Relaxed structures from a DFT study of Si on In's site in InAs (F-43m)

They can include metastable forms and reference structures, such as a clean host or a free molecule. Learned potentials proposed many of the starting structures, and made any amorphous part.

A periodic cell (As27In26Si, charge +1), relaxed in r2SCAN+rVV10:
54
Lattice="9.1235 0 -9.1235 0 9.1235 -9.1235 9.1235 9.1235 0" pbc="T T T"
As 10.514 10.518 -16.856
As 16.837 16.842 -16.838
As 13.684 13.686 -16.734
In 15.207 12.172 -15.204
In 12.171 15.212 -15.199
As 10.645 7.607 -13.674
As 7.612 10.639 -13.671
As 13.685 10.641 -13.683
As 10.636 13.685 -13.686
As 16.733 13.685 -13.683
As 13.684 16.745 -13.685
In 12.165 12.172 -12.161
In 15.2 15.21 -12.168
In 9.129 9.122 -12.146
As 10.639 4.575 -10.642
As 7.595 7.599 -10.649
As 13.674 7.604 -10.646
As 4.574 10.641 -10.633
As 10.646 10.647 -10.646
As 7.609 13.673 -10.637
As 13.685 13.685 -10.635
As 16.852 10.52 -10.518
As 10.534 16.842 -10.53
In 6.106 3.023 -9.093
In 3.029 6.103 -9.092
In 9.123 6.103 -9.124
In 6.099 9.125 -9.117
In 12.149 9.12 -9.127
In 9.126 12.153 -9.118
Si 9.122 18.23 -9.124
As 7.606 4.575 -7.608
As 4.572 7.609 -7.601
As 10.647 7.596 -7.6
As 7.6 10.647 -7.597
As 13.669 10.637 -7.615
As 10.638 13.675 -7.606
In 6.101 0.04 -6.1
In 3.044 3.044 -6.081
In 9.094 3.026 -6.103
In 0.027 6.104 -6.092
In 6.077 6.08 -6.075
In 3.023 9.108 -6.099
In 9.121 9.12 -6.096
As 4.564 4.55 -4.563
As 7.603 7.603 -4.571
As 10.633 10.638 -4.578
In 3.024 0.041 -3.021
In 0.031 3.025 -3.018
In 6.084 3.045 -3.038
In 3.051 6.076 -3.05
In 9.101 6.101 -3.023
In 6.102 9.103 -3.022
In 3.017 3.027 -0.026
In 6.099 6.103 -0.024

A periodic cell (As27In26Si, charge -1), relaxed in r2SCAN+rVV10:
54
Lattice="9.1235 0 -9.1235 0 9.1235 -9.1235 9.1235 9.1235 0" pbc="T T T"
In 15.233 15.233 -18.19
As 10.467 10.508 -16.907
As 16.794 16.851 -16.766
As 13.656 13.644 -16.744
In 15.198 12.171 -15.189
In 12.178 15.187 -15.19
In 18.2 15.224 -15.22
In 15.185 18.214 -15.2
As 10.627 7.606 -13.694
As 7.572 10.648 -13.686
As 13.677 10.6 -13.693
As 10.626 13.641 -13.714
As 16.738 13.659 -13.661
As 13.694 16.694 -13.676
In 12.183 6.122 -12.166
In 9.115 9.142 -12.17
In 12.182 12.17 -12.171
In 15.205 15.184 -12.167
In 12.176 18.215 -12.179
In 15.264 9.147 -12.104
In 9.185 15.231 -12.136
As 10.644 4.589 -10.658
As 7.595 7.606 -10.652
As 4.566 10.65 -10.673
As 13.704 7.613 -10.62
As 10.647 10.646 -10.643
As 7.62 13.716 -10.626
As 13.709 13.661 -10.633
As 10.609 16.85 -10.573
As 16.882 10.558 -10.482
In 12.152 15.225 -9.167
Si 9.085 18.157 -9.162
In 6.097 3.013 -9.106
In 9.124 6.101 -9.122
In 6.079 9.143 -9.13
In 12.171 9.139 -9.104
In 9.133 12.175 -9.111
As 7.59 4.587 -7.603
As 4.557 7.606 -7.617
As 10.653 7.596 -7.59
As 7.604 10.645 -7.596
As 13.681 10.653 -7.574
As 10.639 13.722 -7.607
In 9.087 3.001 -6.128
In 3.023 3.074 -6.093
In 6.084 6.119 -6.064
In 2.982 9.126 -6.143
In 9.14 9.138 -6.069
As 4.561 4.579 -4.563
As 10.671 10.65 -4.558
As 7.626 7.609 -4.538
In 0.017 3.012 -3.02
In 6.101 3.085 -3.026
In 2.997 3.003 -0.037

A periodic cell (As27In26Si, atomic moments summing to 0.6 μB), relaxed in r2SCAN+rVV10:
54
Lattice="9.1235 0 -9.1235 0 9.1235 -9.1235 9.1235 9.1235 0" pbc="T T T"
In 15.235 15.239 -18.227
As 10.496 10.522 -16.873
As 16.821 16.852 -16.795
As 13.676 13.673 -16.737
In 9.121 6.109 -15.213
In 12.128 9.121 -15.235
In 15.207 12.178 -15.192
In 12.182 15.207 -15.19
As 10.643 7.608 -13.675
As 7.597 10.648 -13.676
As 13.686 10.627 -13.683
As 10.638 13.673 -13.693
As 16.738 13.68 -13.668
As 13.693 16.73 -13.677
In 3.04 9.128 -12.155
In 9.124 9.137 -12.154
In 6.095 12.188 -12.151
In 12.179 12.178 -12.159
In 15.203 15.205 -12.165
In 15.249 9.129 -12.12
In 9.151 15.237 -12.132
As 10.644 4.584 -10.645
As 7.598 7.607 -10.646
As 13.692 7.612 -10.63
As 4.571 10.649 -10.647
As 10.649 10.653 -10.643
As 7.617 13.7 -10.631
As 13.702 13.681 -10.628
As 16.87 10.543 -10.495
As 10.579 16.853 -10.544
In 6.105 3.024 -9.095
In 3.036 6.111 -9.121
In 9.126 6.105 -9.119
In 6.091 9.137 -9.119
In 12.16 9.133 -9.114
In 9.129 12.168 -9.114
Si 9.11 18.201 -9.135
As 7.602 4.583 -7.599
As 4.57 7.612 -7.598
As 10.653 7.599 -7.592
As 13.68 10.645 -7.593
As 7.603 10.651 -7.593
As 10.641 13.701 -7.605
In 6.089 0.004 -6.084
In 9.099 3.021 -6.107
In 3.034 3.056 -6.088
In 6.084 6.099 -6.061
In 9.133 9.133 -6.082
As 4.563 4.561 -4.561
As 7.619 7.61 -4.55
As 10.654 10.647 -4.563
In 0.024 3.024 -3.016
In 3.062 6.096 -3.04
In 3.012 3.021 -0.025

A periodic cell (As64In63Si, charge +1), relaxed in r2SCAN+rVV10:
128
Lattice="-12.1647 0 12.1647 0 12.1647 12.1647 -12.1647 12.1647 0" pbc="T T T"
Si -0.001 -0.001 0
In -3.014 3.015 0.03
In -6.082 6.082 -0.002
In -9.149 9.15 0.032
In -3.015 0.032 3.014
In -6.087 3.046 3.046
In -0.03 3.016 3.014
In -9.119 6.077 3.046
In -3.047 6.087 3.047
In -12.134 9.15 3.016
In -6.078 9.118 3.047
In -9.15 12.136 3.015
As -4.563 4.562 4.562
As -7.603 7.602 4.561
As -10.645 10.647 4.574
As -13.682 13.683 4.573
In -6.082 -0.001 6.082
In -9.118 3.046 6.077
In -3.046 3.046 6.087
In -12.167 6.082 6.083
In -6.083 6.082 6.082
In 0.001 6.082 6.082
In -9.118 9.118 6.087
In -3.047 9.117 6.077
In -12.164 12.165 6.099
In -6.082 12.166 6.082
As -7.602 4.562 7.602
As -10.647 7.603 7.603
As -4.562 7.602 7.603
As -13.689 10.641 7.603
As -7.603 10.646 7.603
As -16.725 13.683 7.604
As -10.64 13.69 7.604
As -13.683 16.725 7.603
In -12.135 3.015 9.15
In -6.078 3.046 9.119
In -9.118 6.088 9.117
In -3.046 6.077 9.119
In -12.164 9.126 9.125
In -6.088 9.117 9.117
In -3.015 12.133 9.149
In -15.204 12.166 9.126
In -9.125 12.164 9.125
In -12.165 15.204 9.125
In -9.15 0.032 9.15
In -0.03 9.15 9.15
As -10.646 4.574 10.646
As -13.69 7.604 10.639
As -7.604 7.603 10.646
As -16.726 10.641 10.64
As -10.644 10.644 10.643
As -4.574 10.645 10.645
As -19.757 13.683 10.648
As -13.685 13.685 10.644
As -7.604 13.69 10.639
As -16.726 16.726 10.647
As -10.639 16.725 10.639
As -13.682 19.755 10.646
In -9.152 3.016 12.135
In -3.015 9.15 12.133
In -12.165 6.099 12.164
In -6.083 6.082 12.166
In -15.205 9.126 12.165
In -9.125 9.125 12.164
In -18.231 12.165 12.166
In -12.165 12.164 12.165
In -6.099 12.164 12.163
In -15.204 15.204 12.164
In -9.125 15.204 12.165
In -12.165 18.23 12.165
As -22.935 13.559 13.559
As -13.56 22.933 13.561
As -13.683 4.574 13.683
As -16.726 7.603 13.682
As -10.64 7.604 13.688
As -19.755 10.647 13.684
As -13.685 10.644 13.685
As -7.604 10.64 13.689
As -16.726 13.69 13.69
As -10.644 13.685 13.685
As -4.574 13.682 13.681
As -19.792 16.703 13.677
As -13.69 16.726 13.69
As -7.603 16.725 13.682
As -16.703 19.791 13.676
As -10.646 19.756 13.683
In -9.125 6.078 15.205
In -12.166 9.125 15.204
In -15.205 12.165 15.204
In -9.126 12.166 15.204
In -18.253 15.206 15.205
In -12.164 15.204 15.204
In -15.206 18.253 15.205
In -18.242 21.289 15.205
As -13.682 7.603 16.725
As -16.726 10.646 16.726
As -10.64 10.639 16.725
As -19.791 13.677 16.703
As -13.69 13.69 16.726
As -7.604 13.683 16.725
As -22.817 16.703 16.702
As -16.727 16.727 16.726
As -10.647 16.726 16.726
As -19.768 19.768 16.725
As -13.677 19.791 16.703
As -16.703 22.818 16.702
In -12.166 12.164 18.23
In -21.289 15.206 18.242
In -18.247 18.248 18.247
In -15.206 21.29 18.242
In -15.206 15.206 18.252
In -21.289 21.289 18.252
As -13.683 10.645 19.755
As -16.702 13.677 19.791
As -10.647 13.682 19.755
As -19.767 16.727 19.766
As -13.678 16.702 19.791
As -22.817 19.791 19.791
As -16.726 19.768 19.768
As -19.791 22.818 19.791
In -18.242 15.206 21.288
In -15.206 18.242 21.288
In -21.288 18.253 21.289
In -18.253 21.29 21.289
As -16.703 16.702 22.816
As -19.79 19.791 22.818
As -13.56 13.559 22.933
As -22.933 22.934 22.935

A periodic cell (As27In26Si, charge +1), relaxed in HSE06:
54
Lattice="9.1235 0 -9.1235 0 9.1235 -9.1235 9.1235 9.1235 0" pbc="T T T"
As 10.514 10.518 -16.856
As 16.837 16.842 -16.838
As 13.684 13.686 -16.734
In 15.207 12.172 -15.204
In 12.171 15.212 -15.199
As 10.645 7.607 -13.674
As 7.612 10.639 -13.671
As 13.685 10.641 -13.683
As 10.636 13.685 -13.686
As 16.733 13.685 -13.683
As 13.684 16.745 -13.685
In 12.165 12.172 -12.161
In 15.2 15.21 -12.168
In 9.129 9.122 -12.146
As 10.639 4.575 -10.642
As 7.595 7.599 -10.649
As 13.674 7.604 -10.646
As 4.574 10.641 -10.633
As 10.646 10.647 -10.646
As 7.609 13.673 -10.637
As 13.685 13.685 -10.635
As 16.852 10.52 -10.518
As 10.534 16.842 -10.53
In 6.106 3.023 -9.093
In 3.029 6.103 -9.092
In 9.123 6.103 -9.124
In 6.099 9.125 -9.117
In 12.149 9.12 -9.127
In 9.126 12.153 -9.118
Si 9.122 18.23 -9.124
As 7.606 4.575 -7.608
As 4.572 7.609 -7.601
As 10.647 7.596 -7.6
As 7.6 10.647 -7.597
As 13.669 10.637 -7.615
As 10.638 13.675 -7.606
In 6.101 0.04 -6.1
In 3.044 3.044 -6.081
In 9.094 3.026 -6.103
In 0.027 6.104 -6.092
In 6.077 6.08 -6.075
In 3.023 9.108 -6.099
In 9.121 9.12 -6.096
As 4.564 4.55 -4.563
As 7.603 7.603 -4.571
As 10.633 10.638 -4.578
In 3.024 0.041 -3.021
In 0.031 3.025 -3.018
In 6.084 3.045 -3.038
In 3.051 6.076 -3.05
In 9.101 6.101 -3.023
In 6.102 9.103 -3.022
In 3.017 3.027 -0.026
In 6.099 6.103 -0.024

A periodic cell (As27In26Si, net moment 1 μB), relaxed in HSE06:
54
Lattice="9.1235 0 -9.1235 0 9.1235 -9.1235 9.1235 9.1235 0" pbc="T T T"
In 15.232 15.237 -18.224
As 10.501 10.522 -16.868
As 16.81 16.854 -16.786
As 13.674 13.672 -16.731
In 9.115 6.108 -15.214
In 6.083 9.118 -15.2
In 15.209 12.174 -15.197
In 12.177 15.208 -15.193
As 10.64 7.609 -13.677
As 7.594 10.648 -13.676
As 13.686 10.634 -13.682
As 10.641 13.672 -13.694
As 16.735 13.678 -13.667
As 13.693 16.721 -13.677
In 6.083 6.084 -12.162
In 12.179 6.098 -12.162
In 3.047 9.118 -12.161
In 9.123 9.137 -12.156
In 12.174 12.175 -12.157
In 15.244 9.124 -12.125
In 9.15 15.236 -12.135
As 4.572 10.649 -10.652
As 10.645 4.583 -10.641
As 7.601 7.611 -10.642
As 13.692 7.611 -10.629
As 10.648 10.65 -10.638
As 7.615 13.705 -10.631
As 13.703 13.679 -10.632
As 10.586 16.855 -10.556
As 16.864 10.547 -10.502
In 6.104 3.024 -9.093
In 3.034 6.11 -9.128
In 9.127 6.105 -9.118
In 6.089 9.138 -9.121
In 12.166 9.135 -9.112
In 9.13 12.173 -9.115
Si 9.109 18.198 -9.136
As 7.605 4.583 -7.599
As 4.57 7.61 -7.602
As 10.652 7.606 -7.593
As 7.609 10.65 -7.596
As 13.684 10.648 -7.586
As 10.644 13.704 -7.602
In 9.096 3.019 -6.104
In 3.037 3.059 -6.083
In 6.085 6.099 -6.064
In 3.01 9.116 -6.111
In 9.134 9.135 -6.077
As 4.565 4.569 -4.557
As 7.619 7.61 -4.55
As 10.659 10.648 -4.559
In 0.026 3.024 -3.017
In 6.095 3.066 -3.029
In 3.016 3.018 -0.027

A periodic cell (As27In26Si, charge -1), relaxed in HSE06:
54
Lattice="9.1235 0 -9.1235 0 9.1235 -9.1235 9.1235 9.1235 0" pbc="T T T"
In 15.232 15.236 -18.188
As 10.471 10.51 -16.903
As 16.78 16.85 -16.752
As 13.659 13.647 -16.741
In 15.2 12.166 -15.193
In 12.175 15.184 -15.193
In 18.196 15.226 -15.22
In 15.181 18.206 -15.191
As 10.628 7.606 -13.692
As 7.574 10.649 -13.687
As 13.677 10.607 -13.692
As 10.628 13.645 -13.71
As 16.732 13.661 -13.663
As 13.692 16.687 -13.679
In 12.178 6.119 -12.163
In 9.114 9.142 -12.171
In 12.178 12.166 -12.169
In 15.205 15.187 -12.166
In 12.183 18.205 -12.184
In 15.26 9.143 -12.108
In 9.185 15.235 -12.135
As 10.644 4.586 -10.653
As 4.564 10.65 -10.672
As 7.598 7.608 -10.65
As 13.701 7.613 -10.619
As 10.645 10.645 -10.64
As 7.617 13.719 -10.628
As 13.709 13.662 -10.639
As 10.623 16.849 -10.587
As 16.874 10.563 -10.49
In 12.153 15.226 -9.173
Si 9.082 18.149 -9.165
In 6.098 3.016 -9.111
In 9.125 6.101 -9.121
In 6.078 9.142 -9.132
In 12.173 9.141 -9.103
In 9.131 12.179 -9.114
As 7.594 4.585 -7.602
As 4.558 7.606 -7.618
As 10.654 7.6 -7.59
As 7.607 10.644 -7.599
As 13.687 10.655 -7.572
As 10.64 13.724 -7.607
In 9.092 3 -6.126
In 3.026 3.073 -6.092
In 6.086 6.117 -6.068
In 2.984 9.122 -6.141
In 9.142 9.14 -6.068
As 4.563 4.583 -4.56
As 10.674 10.653 -4.553
As 7.627 7.611 -4.54
In 0.011 3.016 -3.021
In 6.1 3.079 -3.026
In 3 3.002 -0.033

A periodic cell (As27In26Si, charge +1), relaxed in DD-RSH-CAM:
54
Lattice="9.1235 0 -9.1235 0 9.1235 -9.1235 9.1235 9.1235 0" pbc="T T T"
As 10.514 10.518 -16.856
As 16.837 16.842 -16.838
As 13.684 13.686 -16.734
In 15.207 12.172 -15.204
In 12.171 15.212 -15.199
As 10.645 7.607 -13.674
As 7.612 10.639 -13.671
As 13.685 10.641 -13.683
As 10.636 13.685 -13.686
As 16.733 13.685 -13.683
As 13.684 16.745 -13.685
In 12.165 12.172 -12.161
In 15.2 15.21 -12.168
In 9.129 9.122 -12.146
As 10.639 4.575 -10.642
As 7.595 7.599 -10.649
As 13.674 7.604 -10.646
As 4.574 10.641 -10.633
As 10.646 10.647 -10.646
As 7.609 13.673 -10.637
As 13.685 13.685 -10.635
As 16.852 10.52 -10.518
As 10.534 16.842 -10.53
In 6.106 3.023 -9.093
In 3.029 6.103 -9.092
In 9.123 6.103 -9.124
In 6.099 9.125 -9.117
In 12.149 9.12 -9.127
In 9.126 12.153 -9.118
Si 9.122 18.23 -9.124
As 7.606 4.575 -7.608
As 4.572 7.609 -7.601
As 10.647 7.596 -7.6
As 7.6 10.647 -7.597
As 13.669 10.637 -7.615
As 10.638 13.675 -7.606
In 6.101 0.04 -6.1
In 3.044 3.044 -6.081
In 9.094 3.026 -6.103
In 0.027 6.104 -6.092
In 6.077 6.08 -6.075
In 3.023 9.108 -6.099
In 9.121 9.12 -6.096
As 4.564 4.55 -4.563
As 7.603 7.603 -4.571
As 10.633 10.638 -4.578
In 3.024 0.041 -3.021
In 0.031 3.025 -3.018
In 6.084 3.045 -3.038
In 3.051 6.076 -3.05
In 9.101 6.101 -3.023
In 6.102 9.103 -3.022
In 3.017 3.027 -0.026
In 6.099 6.103 -0.024

A periodic cell (As27In26Si, net moment 1 μB), relaxed in DD-RSH-CAM:
54
Lattice="9.1235 0 -9.1235 0 9.1235 -9.1235 9.1235 9.1235 0" pbc="T T T"
In 15.235 15.239 -18.227
As 10.496 10.522 -16.873
As 16.821 16.852 -16.795
As 13.676 13.673 -16.737
In 9.121 6.109 -15.213
In 12.128 9.121 -15.235
In 15.207 12.178 -15.192
In 12.182 15.207 -15.19
As 10.643 7.608 -13.675
As 7.597 10.648 -13.676
As 13.686 10.627 -13.683
As 10.638 13.673 -13.693
As 16.738 13.68 -13.668
As 13.693 16.73 -13.677
In 3.04 9.128 -12.155
In 9.124 9.137 -12.154
In 6.095 12.188 -12.151
In 12.179 12.178 -12.159
In 15.203 15.205 -12.165
In 15.249 9.129 -12.12
In 9.151 15.237 -12.132
As 10.644 4.584 -10.645
As 7.598 7.607 -10.646
As 13.692 7.612 -10.63
As 4.571 10.649 -10.647
As 10.649 10.653 -10.643
As 7.617 13.7 -10.631
As 13.702 13.681 -10.628
As 16.87 10.543 -10.495
As 10.579 16.853 -10.544
In 6.105 3.024 -9.095
In 3.036 6.111 -9.121
In 9.126 6.105 -9.119
In 6.091 9.137 -9.119
In 12.16 9.133 -9.114
In 9.129 12.168 -9.114
Si 9.11 18.201 -9.135
As 7.602 4.583 -7.599
As 4.57 7.612 -7.598
As 10.653 7.599 -7.592
As 13.68 10.645 -7.593
As 7.603 10.651 -7.593
As 10.641 13.701 -7.605
In 6.089 0.004 -6.084
In 9.099 3.021 -6.107
In 3.034 3.056 -6.088
In 6.084 6.099 -6.061
In 9.133 9.133 -6.082
As 4.563 4.561 -4.561
As 7.619 7.61 -4.55
As 10.654 10.647 -4.563
In 0.024 3.024 -3.016
In 3.062 6.096 -3.04
In 3.012 3.021 -0.025

A periodic cell (As27In26Si, charge -1), relaxed in DD-RSH-CAM:
54
Lattice="9.1235 0 -9.1235 0 9.1235 -9.1235 9.1235 9.1235 0" pbc="T T T"
In 15.232 15.237 -18.184
As 10.465 10.507 -16.909
As 16.781 16.854 -16.753
As 13.658 13.645 -16.743
In 12.103 9.126 -15.269
In 15.197 12.166 -15.192
In 12.175 15.182 -15.194
In 18.192 15.228 -15.219
In 15.182 18.203 -15.19
As 10.628 7.606 -13.694
As 7.574 10.65 -13.688
As 13.676 10.603 -13.693
As 10.626 13.643 -13.712
As 16.733 13.659 -13.662
As 13.692 16.686 -13.679
In 12.178 6.12 -12.163
In 9.114 9.142 -12.172
In 12.179 12.166 -12.171
In 15.206 15.186 -12.165
In 12.184 18.203 -12.183
In 15.264 9.148 -12.104
In 9.189 15.236 -12.134
As 10.645 4.586 -10.653
As 4.564 10.651 -10.672
As 7.598 7.608 -10.649
As 13.704 7.613 -10.619
As 10.646 10.646 -10.641
As 7.618 13.723 -10.628
As 13.709 13.661 -10.638
As 10.622 16.853 -10.585
As 16.88 10.563 -10.484
In 12.153 15.228 -9.177
Si 9.082 18.144 -9.166
In 6.101 3.015 -9.113
In 9.125 6.101 -9.121
In 6.077 9.142 -9.131
In 12.173 9.14 -9.104
In 9.131 12.18 -9.115
As 7.593 4.585 -7.602
As 4.556 7.606 -7.617
As 10.654 7.6 -7.59
As 7.607 10.645 -7.599
As 13.688 10.655 -7.572
As 10.639 13.727 -7.608
In 9.095 2.997 -6.13
In 3.026 3.074 -6.092
In 6.086 6.119 -6.067
In 9.141 9.139 -6.068
As 4.563 4.583 -4.559
As 10.673 10.653 -4.552
As 7.627 7.611 -4.537
In 0.008 3.014 -3.017
In 6.1 3.08 -3.025
In 2.996 2.999 -0.03
